Computed properties of MgCdCaO3 (C2/m)

This crystal was modelled from MgCdZnO3 (Cm; itself made from ZnO by substitution) by replacing Zn by Ca.

Structure relaxed by r2SCAN in our DFT code. Relaxed separately: PBEsol (our DFT code) and the machine-learned potential SevenNet-0.

Computing times, on virtual CPUs of a shared Intel Xeon (Granite Rapids) server
Method | k-points | One run
r2SCAN (our DFT code) | 7×7×3 | 52 s on 1 CPU
PBEsol (our DFT code) | 7×7×3 | 27 s on 1 CPU
rSCAN (VASP) | 7×7×3 | not given
SevenNet-0 | n/a | under 1 s on 1 CPU
One run is the wall time to compute the 12-atom cell from scratch, at fixed geometry with those k-points, plus any analysis of its bands, orbitals and charges, which differs between methods.

The cell's proportions changed by 31% as it relaxed.

The crystal is monoclinic (C2/m). Its primitive cell in POSCAR format:
MgCdCaO3
1.0
0 -3.7548 0
-5.6489 1.8774 -0.7823
0.8983 0 -7.8986
O Mg Ca Cd
6 2 2 2
Direct
0.2269 0.4539 0.4205
0.9796 0.9593 0.373
0.9142 0.8284 0.7472
0.6215 0.2429 0.6871
0.5851 0.1702 0.1064
0.2924 0.5848 0.0462
0.1334 0.2668 0.21
0.0731 0.1463 0.5835
0.7398 0.4796 0.92
0.4668 0.9335 0.8735
0.4113 0.8226 0.2639
0.7953 0.5905 0.5295

Ca has 5 O at 2.22 to 2.39 Å; Mg has 5 O at 2.01 to 2.21 Å; Cd has 5 O at 2.22 to 2.42 Å.

Property | r2SCAN | PBEsol | SevenNet-0
Band gap (eV) | 2.20 | 1.70 | n/a
Formation energy (eV/atom) | −2.351 | −2.182 | −2.166
Volume per atom (Å³) | 14.18 | 14.07 | 14.71
Mean static permittivity | 10.0 | 10.7 | n/a
Bulk modulus (GPa) | n/a | 107 | 99
Harmonic-mean electron mass (m_e) | 0.353 | 0.323 | n/a

In r2SCAN the gap is indirect; the valence edge is mainly O p; the conduction edge is mainly O s and Cd s.

At 0 K, r2SCAN finds no imaginary vibration at the zone centre.